K2MoCl4Br2 (C2/m)

The starting structure is a calculated one, made by putting other elements into a structure from the Materials Project or the Crystallography Open Database and relaxing it with the learned potential PET-OMat.

Structure relaxed by HSE06 in a DFT program. Relaxed separately: r2SCAN, the machine-learned potential PET-OMat-S and the hybrid HISS.

Computing times, on virtual CPUs of a shared AMD EPYC server
Method | k-points | One run
HSE06 | 6×6×7 | 2.8 min on 16 CPUs
r2SCAN | 6×6×7 | 3.1 min on 2 CPUs
r2SCAN (second run) | 6×6×7 | 1.8 min on 2 CPUs
HISS | 3×3×3 | 2.1 min on 2 CPUs
PET-OMat-S | n/a | under 1 s on 1 CPU
PBEsol+DMFT (w2dynamics) | 6×6×6 | not given
One run is the wall time to compute the 9-atom cell from scratch, at fixed geometry with those k-points, plus any analysis of its bands, orbitals and charges, which differs between methods. Semilocal runs correct the energies, forces and stresses of HISS for a coarse k-mesh, and a single run's time leaves them out. DMFT's k-points and times are for primitive cells, which can have fewer atoms, and one run covers its bands and all the iterations of its loop.

A machine-learned potential finds that this structure, once disturbed, distorts and gains at least 6 meV per atom. The formation energy's elemental references include the Br2 molecule. HISS is a doubly range-separated hybrid on PBE, with exact exchange only at middle range. Bulk K2MoCl4Br2 was computed with parallel spins. At its relaxed geometry under PBEsol, the lower of two antiparallel starts ends about 35 meV per magnetic atom higher, and no other order was tried.

Method | Band gap (eV) | Formation energy (eV/atom) | Spin moment per atom (μB) | Volume per atom (Å³)
HSE06 | 1.36 | −1.471 | 0.22 | 30.17
r2SCAN | 0.13 | −1.602 | 0.22 | 28.81
PET-OMat-S | n/a | −1.474 | n/a | 30.36
HISS | 2.19 | n/a | 0.22 | 29.57

Dynamical mean-field theory (PBEsol+DMFT in w2dynamics; U = 3.7 eV and J = 0.53 eV on Mo d; a static U of 3 eV on Br p and 4 eV on Cl p) describes the paramagnet at 600 K. Such results depend on U and J, and some true Mott insulators stay metals. The paramagnet is a bad metal, in which d electrons of Mo scatter too strongly to form quasiparticles, so it has no mass enhancement. It has unscreened d moments of up to 1.9 μB.

At 0 K, PET-OMat-S finds a vibration that is very soft or unstable.

data_K2MoCl4Br2
_symmetry_space_group_name_H-M 'C2/m'
_symmetry_Int_Tables_number 12
_cell_length_a 9.915
_cell_length_b 10.074
_cell_length_c 7.33
_cell_angle_alpha 90
_cell_angle_beta 132.11
_cell_angle_gamma 90
loop_
_atom_site_label
_atom_site_fract_x
_atom_site_fract_y
_atom_site_fract_z
Cl1 0 0.234 0.5
Cl2 0.2066 0 0.4409
K1 0 0.2348 0
Br1 0.7343 0 0.0297
Mo1 0 0 0.5